Crystal record: Hf2TiSnTe5S3 (Pm)

This crystal was derived from Hf2TiSnS8 (P2/m; itself made from SnS2 by substitution) by replacing 62.5% of the S by Te in an ordered pattern.

Structure relaxed by r2SCAN+D3(BJ) in the program VASP. Also run on that structure: SOGGA (VASP). Relaxed separately: rev-vdW-DF2 (VASP).

Computing times, on virtual CPUs of a shared Intel Xeon server
Method | k-points | One run
r2SCAN+D3(BJ) (VASP) | 4×8×4 | not given
r2SCAN+D3(BJ) (GPAW) | 4×8×4 | 7.2 min on 8 CPUs
rev-vdW-DF2 (VASP) | 4×8×4 | not given
SOGGA (VASP) | 4×8×4 | not given
r2SCAN+rVV10 (VASP) | 4×8×4 | not given
HSE06+D3(BJ) (VASP) | 2×5×2 | not given
HSEsol (VASP) | 2×5×2 | not given
One run is the wall time to compute the 12-atom cell from scratch, at fixed geometry with those k-points, plus any analysis of its bands, orbitals and charges, which differs between methods.

The formation energy's elemental references include the S8 molecule. SOGGA is a GGA for solids, which keeps the gradient expansion to second order. The density of states is a broadened average over interpolated bands, and can be 20% or more from the value at the Fermi level itself.

The crystal is monoclinic (Pm). Its primitive cell in POSCAR format:
Hf2TiSnTe5S3
1.0
9.044 0 0.0825
0 3.7685 0
-0.0958 0 9.7247
Te S Ti Sn Hf
5 3 1 1 2
Direct
0.5161 0.5 0.721
0.481 0.5 0.2902
0.7716 0 0.4808
0.0204 0.5 0.1855
0.985 0.5 0.799
0.6831 0 0.0278
0.3242 0 0.9843
0.2095 0 0.4951
0.4993 0.5 0.0066
0.012 0.5 0.4931
0.7458 0 0.7845
0.252 0 0.232

Property | Method and value
Formation energy (eV/atom) | r2SCAN+D3(BJ) gives −0.952, rev-vdW-DF2 gives −0.837
Volume per atom (Å³) | r2SCAN+D3(BJ) gives 27.62, rev-vdW-DF2 gives 27.25
Density of states within 0.4 eV of E_F (states/eV per atom) | r2SCAN+D3(BJ) gives 0.27, rev-vdW-DF2 gives 0.41, SOGGA gives 0.36

It has no band gap in r2SCAN+D3(BJ), and the states at the Fermi level are mainly Ti d and Te p.

Its r2SCAN+D3(BJ) energy of mixing from Hf2TiSnS8 and Hf2TiSnTe8 in the P2/m structure is +37 meV/atom.